Relaxed structures: BaMg2O3

Biaxial strain was applied to BaMg2O3 in the (100) plane. Positive strain is tensile. Indices refer to the conventional cell of the ordered crystal (Immm). The atoms and the rest of the lattice relaxed, so that the only stress is the imposed one.

BaMg2O3 (Immm), relaxed in PBEsol (VASP):
{"group": "Immm", "cell": {"a": 3.55, "b": 4.174, "c": 10.592}, "sites": [["Ba", "2a", 0, 0, 0], ["Mg", "4i", 0, 0, 0.3093], ["O", "2c", 0, 0, 0.5], ["O", "4j", 0, 0.5, 0.2869]]}

BaMg2O3 (Immm), relaxed in SG4 (VASP):
{"group": "Immm", "cell": {"a": 3.553, "b": 4.17, "c": 10.577}, "sites": [["Ba", "2a", 0, 0, 0], ["Mg", "4i", 0, 0, 0.3093], ["O", "2c", 0, 0, 0.5], ["O", "4j", 0, 0.5, 0.2865]]}

BaMg2O3 (Immm), -0.8% biaxial strain in the (100) plane, relaxed in r2SCAN (VASP):
{"group": "Immm", "cell": {"a": 3.625, "b": 4.131, "c": 10.474}, "sites": [["Ba", "2a", 0, 0, 0], ["Mg", "4i", 0, 0, 0.3085], ["O", "2c", 0, 0, 0.5], ["O", "4j", 0, 0.5, 0.2814]]}

BaMg2O3 (Immm), -0.8% biaxial strain in the (100) plane, relaxed in PBEsol (VASP):
{"group": "Immm", "cell": {"a": 3.579, "b": 4.14, "c": 10.507}, "sites": [["Ba", "2a", 0, 0, 0], ["Mg", "4i", 0, 0, 0.309], ["O", "2c", 0, 0, 0.5], ["O", "4j", 0, 0.5, 0.2853]]}

BaMg2O3 (Immm), -0.8% biaxial strain in the (100) plane, relaxed in SG4 (VASP):
{"group": "Immm", "cell": {"a": 3.582, "b": 4.137, "c": 10.492}, "sites": [["Ba", "2a", 0, 0, 0], ["Mg", "4i", 0, 0, 0.3091], ["O", "2c", 0, 0, 0.5], ["O", "4j", 0, 0.5, 0.2849]]}

BaMg2O3 (Immm), +0.8% biaxial strain in the (100) plane, relaxed in r2SCAN (VASP):
{"group": "Immm", "cell": {"a": 3.567, "b": 4.197, "c": 10.643}, "sites": [["Ba", "2a", 0, 0, 0], ["Mg", "4i", 0, 0, 0.3089], ["O", "2c", 0, 0, 0.5], ["O", "4j", 0, 0.5, 0.2846]]}

BaMg2O3 (Immm), +0.8% biaxial strain in the (100) plane, relaxed in PBEsol (VASP):
{"group": "Immm", "cell": {"a": 3.524, "b": 4.207, "c": 10.676}, "sites": [["Ba", "2a", 0, 0, 0], ["Mg", "4i", 0, 0, 0.3095], ["O", "2c", 0, 0, 0.5], ["O", "4j", 0, 0.5, 0.2881]]}

BaMg2O3 (Immm), +0.8% biaxial strain in the (100) plane, relaxed in SG4 (VASP):
{"group": "Immm", "cell": {"a": 3.526, "b": 4.203, "c": 10.661}, "sites": [["Ba", "2a", 0, 0, 0], ["Mg", "4i", 0, 0, 0.3095], ["O", "2c", 0, 0, 0.5], ["O", "4j", 0, 0.5, 0.2878]]}

BaMg2O3 (Immm), +1.6% biaxial strain in the (100) plane, relaxed in r2SCAN (VASP):
{"group": "Immm", "cell": {"a": 3.541, "b": 4.231, "c": 10.727}, "sites": [["Ba", "2a", 0, 0, 0], ["Mg", "4i", 0, 0, 0.3091], ["O", "2c", 0, 0, 0.5], ["O", "4j", 0, 0.5, 0.2859]]}

BaMg2O3 (Immm), +1.6% biaxial strain in the (100) plane, relaxed in PBEsol (VASP):
{"group": "Immm", "cell": {"a": 3.499, "b": 4.241, "c": 10.761}, "sites": [["Ba", "2a", 0, 0, 0], ["Mg", "4i", 0, 0, 0.3097], ["O", "2c", 0, 0, 0.5], ["O", "4j", 0, 0.5, 0.2892]]}

BaMg2O3 (Immm), +1.6% biaxial strain in the (100) plane, relaxed in SG4 (VASP):
{"group": "Immm", "cell": {"a": 3.501, "b": 4.237, "c": 10.746}, "sites": [["Ba", "2a", 0, 0, 0], ["Mg", "4i", 0, 0, 0.3097], ["O", "2c", 0, 0, 0.5], ["O", "4j", 0, 0.5, 0.289]]}

BaMg2O3 (Immm), +1.6% biaxial strain in the (100) plane, other dimensions held, relaxed in r2SCAN (VASP):
{"group": "Immm", "cell": {"a": 3.595, "b": 4.231, "c": 10.727}, "sites": [["Ba", "2a", 0, 0, 0], ["Mg", "4i", 0, 0, 0.3089], ["O", "2c", 0, 0, 0.5], ["O", "4j", 0, 0.5, 0.2842]]}

BaMg2O3 (Immm), +1.6% biaxial strain in the (100) plane, other dimensions held, relaxed in PBEsol (VASP):
{"group": "Immm", "cell": {"a": 3.551, "b": 4.241, "c": 10.761}, "sites": [["Ba", "2a", 0, 0, 0], ["Mg", "4i", 0, 0, 0.3094], ["O", "2c", 0, 0, 0.5], ["O", "4j", 0, 0.5, 0.2878]]}

BaMg2O3 (Immm), +1.6% biaxial strain in the (100) plane, other dimensions held, relaxed in SG4 (VASP):
{"group": "Immm", "cell": {"a": 3.553, "b": 4.237, "c": 10.746}, "sites": [["Ba", "2a", 0, 0, 0], ["Mg", "4i", 0, 0, 0.3095], ["O", "2c", 0, 0, 0.5], ["O", "4j", 0, 0.5, 0.2874]]}
